Relaxed structures: Gd3S4

The amount of Er in Gd3S4 was varied, by putting it in place of one Gd atom in cells of 28 and 14 atoms. In each cell the atoms and the lattice relaxed.

Gd3S4 (I-43d), spin-polarized, relaxed in PBEsol (our DFT code):
{"group": "I-43d", "cell": {"a": 8.286}, "sites": [["Gd", "12b", 0, 0.25, 0.875], ["S", "16c", 0.0742, 0.4258, 0.5742]]}

Gd3S4 (I-43d), spin-polarized, relaxed in r2SCAN (VASP):
{"group": "I-43d", "cell": {"a": 8.401}, "sites": [["Gd", "12b", 0, 0.25, 0.875], ["S", "16c", 0.0717, 0.4283, 0.5717]]}

Gd3S4 (I-43d), spin-polarized, relaxed in HSE06 (our DFT code):
{"group": "I-43d", "cell": {"a": 8.386}, "sites": [["Gd", "12b", 0, 0.25, 0.875], ["S", "16c", 0.0724, 0.4276, 0.5724]]}

Er substituting for Gd in Gd3S4 (I-43d), 16.7% Er, spin-polarized, relaxed in PBEsol (our DFT code):
{"group": "I-4", "cell": {"a": 8.279, "c": 8.279}, "sites": [["Er", "2b", 0, 0, 0.5], ["Gd", "2d", 0, 0.5, 0.75], ["Gd", "8g", 0.1255, 0.7498, 0.1259], ["S", "8g", 0.0737, 0.6764, 0.4502], ["S", "8g", 0.0745, 0.824, 0.802]]}

Er substituting for Gd in Gd3S4 (I-43d), 16.7% Er, spin-polarized, relaxed in HSE06 (our DFT code):
{"group": "I-4", "cell": {"a": 8.475, "c": 8.304}, "sites": [["Er", "2b", 0, 0, 0.5], ["Gd", "2d", 0, 0.5, 0.75], ["Gd", "8g", 0.1405, 0.7506, 0.1283], ["S", "8g", 0.0695, 0.8217, 0.8092], ["S", "8g", 0.0718, 0.6758, 0.4464]]}
